Crystal record: HfCrNbN3 (I4mm)

This crystal was derived from HfTiNbN3 (I4mm; itself made from HfN by substitution) by replacing Ti by Cr.

How was it computed?
Structure relaxed by PBE in the program VASP. Relaxed separately: the machine-learned potential PET-OMat-S.

Computing times, on virtual CPUs of a shared server
Method | k-points | One run
PBE (VASP) | 13×13×13 | 3.5 min on 4 CPUs
LAK (VASP) | 13×13×13 | 36 min on 4 CPUs
PET-OMat-S | n/a | under 1 s on 1 CPU
One run is the wall time to compute the 6-atom cell from scratch, at fixed geometry with those k-points, plus any analysis of its bands, orbitals and charges, which differs between methods.

The plasma energy is the unscreened one, from the bands' slopes on the Fermi surface, which was sampled on a fine grid of its own, and not on the k-mesh. It is not the plasmon's energy, which is shifted by transitions between bands. Among metals that have been measured, Drude fits to optical data mostly come within 10% of such values for simple and noble metals. They are up to about 40% lower for transition metals and their compounds, and lower still for strongly correlated ones. The mean over directions is a root mean square, and can be far from the value in any one direction: here the values in the basal plane and along c differ by a factor of up to 3.4. Spin-orbit coupling can matter with Hf: in tests on metals with 5d elements, it lowered the plasma energy by 5% typically and 17% at most. The spins were started parallel, and another order may lie lower.

Where are the atoms?
The crystal is tetragonal (I4mm). Its primitive cell in extended XYZ format, in Å:
6
Lattice="0 -3.1208 0 -3.1208 0 0 1.5604 -1.5604 -6.5991" pbc="T T T"
N 0 -3.121 -2.209
N -1.56 -1.56 -4.422
N 0 -3.121 -6.573
Cr 0 -3.121 -4.292
Nb -1.56 -1.56 -2.393
Hf -1.56 -1.56 -6.506

What does the calculation predict?
Property | PBE | PET-OMat-S
Formation energy (eV/atom) | −1.076 | −1.058
Spin moment per atom (μB) | 0.37 | n/a
Volume per atom (Å³) | 10.71 | 10.71
Drude plasma energy (mean over directions), in eV | 6.16 | n/a

It has no band gap in PBE, and the states at the Fermi level are mainly Cr d and Nb d.

What is known of its stability?
At 0 K, PET-OMat-S finds it unstable against strain.